Sn2Pb7Si (Cm)

This crystal was built from Sn2Ge7Si (Cm; itself made from Ge by substitution) by replacing Ge by Pb.

The geometry is from r2SCAN (VASP, 520 eV cutoff) under symmetry constraints. Values from PBEsol (VASP) and the machine-learned potential PET-OMAD-S follow a separate relaxation.

Computing times, on virtual CPUs of a shared Intel Xeon server
Method | k-points | One run
r2SCAN (VASP) | 7×5×7 | 4.2 min on 16 CPUs
PBEsol (VASP) | 7×5×7 | 5.1 min on 12 CPUs
PET-OMAD-S | n/a | under 1 s on 1 CPU
One run is the wall time to compute the 10-atom cell from scratch, at fixed geometry with those k-points, plus any analysis of its bands, orbitals and charges, which differs between methods.

The density of states is a broadened average over interpolated bands, and can be 20% or more from the value at the Fermi level itself.

The crystal is monoclinic, Cm (No. 8), with a = 24.740 Å, b = 4.735 Å, c = 6.736 Å, β = 105.7°. Its sites are Si 2a (0.2030, 0, 0.203); Pb 2a (0.0058, 0, 0.006), 2a (0.4942, 0, 0.728), 2a (0.8994, 0, 0.141), 2a (0.2921, 0, 0.540), 2a (0.7018, 0, 0.986), 2a (0.6022, 0, 0.609), 2a (0.1125, 0, 0.351); Sn 2a (0.3924, 0, 0.387), 2a (0.7966, 0, 0.799).

At 0 K, PET-OMAD-S finds no imaginary vibration in a supercell of 40 atoms. In r2SCAN it is unstable against its elements.

Formation energy (eV/atom): r2SCAN gives 0.211, PBEsol gives 0.301, PET-OMAD-S gives 0.260
Volume per atom (Å³): r2SCAN gives 37.98, PBEsol gives 37.28, PET-OMAD-S gives 37.45
Bulk modulus (GPa): PET-OMAD-S gives 34
Density of states at E_F (states/eV per atom): r2SCAN gives 0.20, PBEsol gives 0.23

It has no band gap in r2SCAN.